Orthorhombic Zr3Ir2Cu from first principles

This crystal was derived from Zr3Co2Cu (Cmmm) by replacing Co by Ir.

r2SCAN: meta-GGA DFT (VASP), gave the structure
HSE06: hybrid DFT (VASP), at the r2SCAN geometry
PBEsol: plane-wave DFT (VASP), relaxed for itself
SevenNet-l3i5: machine-learned potential, relaxed for itself

Computing times, on virtual CPUs of a shared Intel Xeon server
Method | k-points | One run
r2SCAN (VASP) | 9×9×12 | not given
r2SCAN (GPAW) | 9×9×12 | 10 min on 8 CPUs
PBEsol (VASP) | 9×9×12 | not given
LAK (VASP) | 9×9×12 | not given
HSE06 (VASP) | 8×8×10 | not given
SevenNet-l3i5 | n/a | under 1 s on 1 CPU
One run is the wall time to compute the 6-atom cell from scratch, at fixed geometry with those k-points, plus any analysis of its bands, orbitals and charges, which differs between methods. HSE06 (VASP) takes its exact exchange from every second k-point along each axis.

HSE06 tends to make a metal's bands too wide and its moments too large, so a GGA is often nearer to measurement. The density of states is a broadened average over interpolated bands, and can be 20% or more from the value at the Fermi level itself.

Method | Formation energy (eV/atom) | Volume per atom (Å³) | Density of states at E_F (states/eV per atom)
r2SCAN | −0.705 | 17.64 | 0.58
HSE06 | n/a | n/a | 0.38
PBEsol | −0.628 | 17.23 | 0.64
SevenNet-l3i5 | −0.579 | 18.13 | n/a

It has no band gap in r2SCAN, and the states at the Fermi level are mainly Zr d and Ir d. It has none in HSE06 either.

At 0 K, SevenNet-l3i5 finds it unstable, with imaginary vibration at the zone centre (down to 54i cm⁻¹).

The crystal is orthorhombic (Cmmm). Its primitive cell in fractional coordinates:
a, b, c = 7.262, 7.262, 3.36 Å; α, β, γ = 90°, 90°, 143.31°
Ir 0.8333 0.1667 0.5
Ir 0.1667 0.8333 0.5
Cu 0.5 0.5 0.5
Zr 0 0 0
Zr 0.6648 0.3352 0
Zr 0.3352 0.6648 0